Relaxed structures: In2SeS

In In2SeS, every In atom was replaced by Al or Ga. Each began in the structure of In2SeS, and the atoms and the lattice relaxed within its symmetry.

In2SeS (Cm), relaxed in rev-vdW-DF2 (VASP):
{"group": "Cm", "cell": {"a": 11.763, "b": 4.068, "c": 4.523, "beta": 110.65}, "sites": [["In", "2a", 0.1167, 0, 0.4864], ["In", "2a", 0.3857, 0.5, 0.5358], ["S", "2a", 0.3431, 0, 0.8444], ["Se", "2a", 0.1545, 0.5, 0.1335]]}

In2SeS (Cm), relaxed in LDA (GPAW):
{"group": "Cm", "cell": {"a": 11.538, "b": 3.991, "c": 4.322, "beta": 110.73}, "sites": [["In", "2a", 0.1151, 0, 0.4739], ["In", "2a", 0.3825, 0.5, 0.5033], ["S", "2a", 0.1547, 0.5, 0.1496], ["Se", "2a", 0.3477, 0, 0.8731]]}

In2SeS (Cm), relaxed in HSE06+D3 (VASP) (doubtful: it relaxed to a cell whose proportions differ from the given one's by over 8%):
{"group": "Cm", "cell": {"a": 11.411, "b": 3.995, "c": 5.0, "beta": 109.92}, "sites": [["In", "2a", 0.1113, 0, 0.4404], ["In", "2a", 0.3864, 0.5, 0.5399], ["S", "2a", 0.1639, 0.5, 0.1844], ["Se", "2a", 0.3383, 0, 0.8353]]}

Al2SeS (Cm), relaxed in r2SCAN+D3(BJ) (VASP) (doubtful):
{"group": "Cm", "cell": {"a": 10.064, "b": 3.668, "c": 5.48, "beta": 106.53}, "sites": [["Al", "2a", 0.1152, 0, 0.4375], ["Al", "2a", 0.3824, 0.5, 0.5431], ["S", "2a", 0.1713, 0.5, 0.2257], ["Se", "2a", 0.3312, 0, 0.7938]]}

Al2SeS (Cm), relaxed in rev-vdW-DF2 (VASP):
{"group": "Cm", "cell": {"a": 10.26, "b": 3.692, "c": 5.261, "beta": 107.47}, "sites": [["Al", "2a", 0.1166, 0, 0.4577], ["Al", "2a", 0.3861, 0.5, 0.5634], ["S", "2a", 0.3307, 0, 0.787], ["Se", "2a", 0.1665, 0.5, 0.192]]}

Al2SeS (Cm), relaxed in HSE06+D3 (VASP):
{"group": "Cm", "cell": {"a": 9.985, "b": 3.663, "c": 5.801, "beta": 105.73}, "sites": [["Al", "2a", 0.1182, 0, 0.4581], ["Al", "2a", 0.3841, 0.5, 0.5598], ["S", "2a", 0.3268, 0, 0.7605], ["Se", "2a", 0.171, 0.5, 0.2216]]}

Ga2SeS (Cm), relaxed in r2SCAN+D3(BJ) (VASP):
{"group": "Cm", "cell": {"a": 10.024, "b": 3.694, "c": 5.242, "beta": 106.67}, "sites": [["Ga", "2a", 0.112, 0, 0.4571], ["Ga", "2a", 0.3906, 0.5, 0.5615], ["S", "2a", 0.331, 0, 0.7855], ["Se", "2a", 0.1663, 0.5, 0.196]]}

Ga2SeS (Cm), relaxed in rev-vdW-DF2 (VASP):
{"group": "Cm", "cell": {"a": 10.194, "b": 3.734, "c": 5.095, "beta": 107.21}, "sites": [["Ga", "2a", 0.1119, 0, 0.458], ["Ga", "2a", 0.3907, 0.5, 0.5613], ["S", "2a", 0.3325, 0, 0.7961], ["Se", "2a", 0.1648, 0.5, 0.1847]]}
